Relaxed structures: VNbCN

The amount of Pb in VNbCN was varied, by putting it in place of one Nb atom in cells of 36 and 16 atoms. In each cell the atoms and the lattice relaxed.

Pb substituting for Nb in VNbCN (P3m1), 11.1% Pb, relaxed in PBE (VASP):
{"group": "R3m", "cell": {"a": 8.916, "c": 15.983}, "sites": [["C", "9b", 0.2144, 0.4289, 0.601], ["C", "9b", 0.2216, 0.4433, 0.9409], ["C", "9b", 0.222, 0.444, 0.2723], ["N", "9b", 0.2105, 0.4211, 0.7892], ["N", "9b", 0.2213, 0.4427, 0.114], ["N", "9b", 0.2221, 0.4441, 0.4475], ["Nb", "3a", 0, 0, 0.3595], ["Nb", "3a", 0, 0, 0.6929], ["Nb", "18c", 0.0037, 0.3359, 0.3586], ["Pb", "3a", 0, 0, 0.0282], ["V", "9b", 0.1078, 0.2156, 0.5288], ["V", "9b", 0.1092, 0.2184, 0.8645], ["V", "9b", 0.1106, 0.5553, 0.8644]]}

Pb substituting for Nb in VNbCN (P3m1), 25% Pb, relaxed in PBE (VASP):
{"group": "P3m1", "cell": {"a": 5.982, "c": 5.411}, "sites": [["C", "1a", 0, 0, 0.4869], ["C", "3d", 0.0117, 0.5058, 0.4717], ["N", "1a", 0, 0, 0.005], ["N", "3d", 0.0235, 0.5118, 0.0324], ["Nb", "3d", 0.1688, 0.3376, 0.7393], ["Pb", "1c", "2/3", "1/3", 0.7522], ["V", "1b", "1/3", "2/3", 0.2584], ["V", "3d", 0.3269, 0.1634, 0.2558]]}
